Computed properties of LaLu2SbO6 (R32)

This crystal was modelled from LaSc2BiO6 (R32; itself made from LaAlO3 by substitution) by replacing Bi by Lu, then replacing Lu by Sb, then replacing Sc by Lu.

Structure relaxed by PBE in the program VASP. Also run on that structure: the hybrid HSE06 (VASP) and r2SCAN (VASP). Relaxed separately: the machine-learned potential SevenNet-0.

Computing times, on virtual CPUs of a shared server
Method | k-points | One run
PBE (VASP) | 7×7×7 | 3.6 min on 2 CPUs
r2SCAN (VASP) | 7×7×7 | 9.9 min on 2 CPUs
HSE06 (VASP) | 4×4×4 | 15 min on 16 CPUs
SevenNet-0 | n/a | under 1 s on 1 CPU
One run is the wall time to compute the 10-atom cell from scratch, at fixed geometry with those k-points, plus any analysis of its bands, orbitals and charges, which differs between methods.

A machine-learned potential finds that this structure, once disturbed, distorts and gains at least 107 meV per atom. PBE (VASP): With the Lu_3 pseudopotential, Lu's bonds to O and F come out up to about 1% shorter than in all-electron runs with the same functional, and volumes up to 4% smaller.

The crystal is trigonal (R32). Its primitive cell in extended XYZ format, in Å:
10
Lattice="2.9557 1.7065 4.8325 -2.9557 1.7065 4.8325 0 -3.413 4.8325" pbc="T T T"
O 1.806 -0.285 4.833
O -1.15 -1.421 4.833
O -0.656 1.706 4.833
O 1.106 1.916 7.249
O -2.212 0 7.249
O 1.106 -1.916 7.249
Lu 0 0 10.848
Lu 0 0 3.65
La 0 0 0
Sb 0 0 7.249

La has 3 O at 2.30 Å; Lu has 6 O at 2.18 to 2.23 Å; Sb has 3 O at 2.21 Å.

Property | Method and value
Band gap (eV) | PBE gives 1.07, HSE06 gives 1.83, r2SCAN gives 1.22
Formation energy (eV/atom) | PBE gives −2.892
Volume per atom (Å³) | PBE gives 14.63, SevenNet-0 gives 14.66
Harmonic-mean electron mass (m_e) | PBE gives 0.586, r2SCAN gives 0.582
Harmonic-mean hole mass (m_e) | PBE gives 2.15, r2SCAN gives 2.01

In PBE the gap is direct; the valence edge is mainly O p; the conduction edge is mainly Sb p and O p.

At 0 K, SevenNet-0 finds it unstable, with imaginary vibration at the zone centre (down to 111i cm⁻¹).